Relaxed structures: Se

The crystal structure of Se was changed from P3221 to R-3m, Pmc21 or C2/m. The composition was held, and the atoms and the lattice relaxed within each structure's symmetry.

Se (P3221), relaxed in optB86b-vdW (VASP):
{"group": "P3_221", "cell": {"a": 4.114, "c": 5.161}, "sites": [["Se", "3a", 0, 0.2461, "1/3"]]}

Se (P3221), relaxed in r2SCAN+D4 (VASP) (doubtful: it relaxed to a cell whose proportions differ from the given one's by over 8%):
{"group": "P3_221", "cell": {"a": 4.344, "c": 5.015}, "sites": [["Se", "3a", 0, 0.2256, "1/3"]]}

Se (P3221), relaxed in LDA (SIESTA):
{"group": "P3_221", "cell": {"a": 3.958, "c": 5.206}, "sites": [["Se", "3a", 0, 0.2642, "1/3"]]}

Se (Pm-3m), relaxed in optB86b-vdW (VASP):
{"group": "Pm-3m", "cell": {"a": 2.819}, "sites": [["Se", "1b", 0.5, 0.5, 0.5]]}

Se (Pm-3m), relaxed in LDA (SIESTA):
{"group": "Pm-3m", "cell": {"a": 2.814}, "sites": [["Se", "1b", 0.5, 0.5, 0.5]]}

Se (Pbam), relaxed in PBE+D3(BJ) (GPAW):
{"group": "Pbam", "cell": {"a": 4.098, "b": 8.35, "c": 2.696}, "sites": [["Se", "4h", 0.18, 0.8804, 0.5]]}

Se (Pbam), relaxed in optB86b-vdW (VASP):
{"group": "Pbam", "cell": {"a": 4.201, "b": 8.463, "c": 2.718}, "sites": [["Se", "4h", 0.1732, 0.8815, 0.5]]}

Se (Pbam), relaxed in r2SCAN+D4 (VASP):
{"group": "Pbam", "cell": {"a": 4.383, "b": 8.569, "c": 2.689}, "sites": [["Se", "4h", 0.156, 0.8863, 0.5]]}

Se (C2/m), unstable to distortion according to a learned potential, relaxed in optB86b-vdW (VASP):
{"group": "C2/m", "cell": {"a": 6.828, "b": 3.831, "c": 5.215, "beta": 91.39}, "sites": [["Se", "2a", 0, 0, 0], ["Se", "4i", 0.1922, 0.5, 0.6595]]}

Se (C2/m), unstable to distortion according to a learned potential, relaxed in r2SCAN+D4 (VASP):
{"group": "C2/m", "cell": {"a": 6.863, "b": 3.788, "c": 5.198, "beta": 92.23}, "sites": [["Se", "2a", 0, 0, 0], ["Se", "4i", 0.1975, 0.5, 0.6562]]}
